Crystal record: Sr3GeS (Pm-3m)

This crystal was derived from Sr3SnO (Pm-3m) by replacing O by S, then replacing Sn by Ge.

How was it computed?
Structure relaxed by r2SCAN in our DFT code. Relaxed separately: PBEsol (Quantum ESPRESSO) and PBEsol+SOC (VASP).

Computing times, on virtual CPUs of a shared AMD EPYC server
Method | k-points | One run
r2SCAN (our DFT code) | 5×5×5 | 18 s on 1 CPU
r2SCAN (VASP) | 5×5×5 | not given
PBEsol (Quantum ESPRESSO) | 5×5×5 | not given
PBEsol+SOC (VASP) | 5×5×5 | not given
CAM-B3LYP (VASP) | 3×3×3 | not given
One run is the wall time to compute the 5-atom cell from scratch, at fixed geometry with those k-points, plus any analysis of its bands, orbitals and charges, which differs between methods. Semilocal runs correct the energies, forces and stresses of CAM-B3LYP (VASP) for a coarse k-mesh, and a single run's time leaves them out.

A machine-learned potential finds that this structure, once disturbed, distorts and gains at least 241 meV per atom. The formation energy's elemental references include the S8 molecule.

What does the calculation predict?
Property | r2SCAN | PBEsol | PBEsol+SOC
Band gap (eV) | 0.07 | 0.00 | 0.00
Formation energy (eV/atom) | −1.056 | −0.914 | −0.907
Volume per atom (Å³) | 34.99 | 33.95 | 34.12
Bulk modulus (GPa) | n/a | 34 | n/a
Shear modulus (GPa) | n/a | 22 | n/a
Debye temperature from elasticity (K) | n/a | 254 | n/a

The r2SCAN gap is so narrow that the bands may be crossed or inverted. CAM-B3LYP typically makes a semiconductor's gap 2.5 eV too wide. The hybrid CAM-B3LYP in the program VASP disagrees on the band gap, giving 2.06 eV. The hybrid HSE06 in our DFT code has no result, as its electronic state failed the program's own checks. The hybrid HSE06 in the program VASP has no result, as it failed a test of convergence.

What is known of its stability?
At 0 K, PBEsol finds it unstable, with imaginary vibration at the zone centre (down to 47i cm⁻¹).

Where are the atoms?
Cubic, Pm-3m (No. 221), with a = 5.593 Å
S 1b (1/2, 1/2, 1/2)
Sr 3c (0, 1/2, 1/2)
Ge 1a (0, 0, 0)

Sr has 4 Ge at 3.95 and 2 S at 2.80 Å.